SrCaSn2O6 (Pmma)

SrCaSn2O6 was built from SrCaRu2O6 (Imm2; itself made from SrRuO3 by substitution) by replacing Ru by Sn, then rearranging the Ca and Sr atoms into a pattern of space group Pmma.

Method
r2SCAN: meta-GGA DFT (VASP), gave the structure
HSE06: hybrid DFT (VASP), at the r2SCAN geometry

Computing times, on virtual CPUs of a shared server
Method | k-points | One run
r2SCAN (VASP) | 4×4×3 | not given
r2SCAN (GPAW) | 4×4×3 | 32 min on 8 CPUs
r2SCAN+D3(BJ) (VASP) | 4×4×3 | not given
HSE06 (VASP) | 2×2×2 | not given
One run is the wall time to compute the 20-atom cell from scratch, at fixed geometry with those k-points, plus any analysis of its bands, orbitals and charges, which differs between methods.

A machine-learned potential finds that this structure, once disturbed, distorts and gains at least 17 meV per atom.

Structure
The crystal is orthorhombic (Pmma). Its primitive cell in POSCAR format:
SrCaSn2O6
1.0
5.6886 0 0
0 0 -5.7084
0 7.995 0
O Ca Sr Sn
12 2 2 4
Direct
0.2555 0.2561 0.3016
0.7632 0.7626 0.8016
0.0094 0.4086 0
0.5094 0.9269 0.5
0.2555 0.7626 0.1984
0.7632 0.2561 0.6984
0.2555 0.7626 0.8016
0.7632 0.2561 0.3016
0.0094 0.6102 0.5
0.5094 0.0919 0
0.2555 0.2561 0.6984
0.7632 0.7626 0.1984
0.0094 0.9912 0
0.0094 0.0276 0.5
0.5094 0.4995 0.5
0.5094 0.5192 0
0.5094 0.0094 0.25
0.0094 0.5094 0.75
0.0094 0.5094 0.25
0.5094 0.0094 0.75

Properties
Property | Method and value
Band gap (eV) | r2SCAN gives 2.74, HSE06 gives 3.61
Formation energy (eV/atom) | r2SCAN gives −2.496
Volume per atom (Å³) | r2SCAN gives 12.98
Harmonic-mean electron mass (m_e) | r2SCAN gives 0.359

In r2SCAN the gap is nearly direct in this ordered cell; the valence edge is mainly O p; the conduction edge is mainly Sn s and O s.

Stability
At 0 K, LDA in the program VASP finds it unstable, with imaginary vibration at the zone centre (down to 123i cm⁻¹). In r2SCAN another ordering, of space group Imm2, lies 4 meV/atom lower.